Relaxed structures: CoGe2

Biaxial strain was applied to CoGe2 in the (100) plane. Positive strain is tensile. The atoms and the rest of the lattice relaxed, so that the only stress is the imposed one.

CoGe2 (Cmce), -1.5% biaxial strain in the (100) plane, relaxed in r2SCAN (our DFT code):
{"group": "Cmce", "cell": {"a": 10.909, "b": 5.519, "c": 5.522}, "sites": [["Co", "8d", 0.1167, 0, 0], ["Ge", "8e", 0.25, 0.248, 0.25], ["Ge", "8f", 0, 0.1589, 0.341]]}

CoGe2 (Cmce), -1.5% biaxial strain in the (100) plane, relaxed in PBEsol (our DFT code):
{"group": "Cmce", "cell": {"a": 10.878, "b": 5.506, "c": 5.51}, "sites": [["Co", "8d", 0.1165, 0, 0], ["Ge", "8e", 0.25, 0.2487, 0.75], ["Ge", "8f", 0, 0.1592, 0.3406]]}

CoGe2 (Cmce), -1.5% biaxial strain in the (100) plane, relaxed in LDA (CP2K):
{"group": "Cmce", "cell": {"a": 10.78, "b": 5.458, "c": 5.463}, "sites": [["Co", "8d", 0.1163, 0, 0], ["Ge", "8e", 0.25, 0.2491, 0.75], ["Ge", "8f", 0, 0.1578, 0.342]]}

CoGe2 (Cmce), +1.5% biaxial strain in the (100) plane, relaxed in LDA (CP2K):
{"group": "Cmce", "cell": {"a": 10.537, "b": 5.624, "c": 5.629}, "sites": [["Co", "8d", 0.117, 0, 0], ["Ge", "8e", 0.25, 0.248, 0.75], ["Ge", "8f", 0, 0.1568, 0.343]]}

CoGe2 (Cmce), +3% biaxial strain in the (100) plane, relaxed in HSE06 (our DFT code):
{"group": "Cmce", "cell": {"a": 10.544, "b": 5.729, "c": 5.728}, "sites": [["Co", "8d", 0.119, 0, 0], ["Ge", "8e", 0.25, 0.2493, 0.25], ["Ge", "8f", 0, 0.1588, 0.6594]]}

CoGe2 (Cmce), +3% biaxial strain in the (100) plane, relaxed in LDA (CP2K):
{"group": "Cmce", "cell": {"a": 10.419, "b": 5.707, "c": 5.712}, "sites": [["Co", "8d", 0.1176, 0, 0], ["Ge", "8e", 0.25, 0.2471, 0.75], ["Ge", "8f", 0, 0.1564, 0.3435]]}

CoGe2 (Cmce), +3% biaxial strain in the (100) plane, other dimensions held, relaxed in r2SCAN (our DFT code):
{"group": "Cmce", "cell": {"a": 10.79, "b": 5.772, "c": 5.774}, "sites": [["Co", "8d", 0.1171, 0, 0], ["Ge", "8e", 0.25, 0.2477, 0.25], ["Ge", "8f", 0, 0.1585, 0.3416]]}

CoGe2 (Cmce), +3% biaxial strain in the (100) plane, other dimensions held, relaxed in PBEsol (our DFT code):
{"group": "Cmce", "cell": {"a": 10.754, "b": 5.757, "c": 5.761}, "sites": [["Co", "8d", 0.1169, 0, 0], ["Ge", "8e", 0.25, 0.2474, 0.75], ["Ge", "8f", 0, 0.1587, 0.3412]]}

CoGe2 (Cmce), +3% biaxial strain in the (100) plane, other dimensions held, relaxed in LDA (CP2K):
{"group": "Cmce", "cell": {"a": 10.66, "b": 5.707, "c": 5.712}, "sites": [["Co", "8d", 0.1168, 0, 0], ["Ge", "8e", 0.25, 0.248, 0.75], ["Ge", "8f", 0, 0.1574, 0.3424]]}
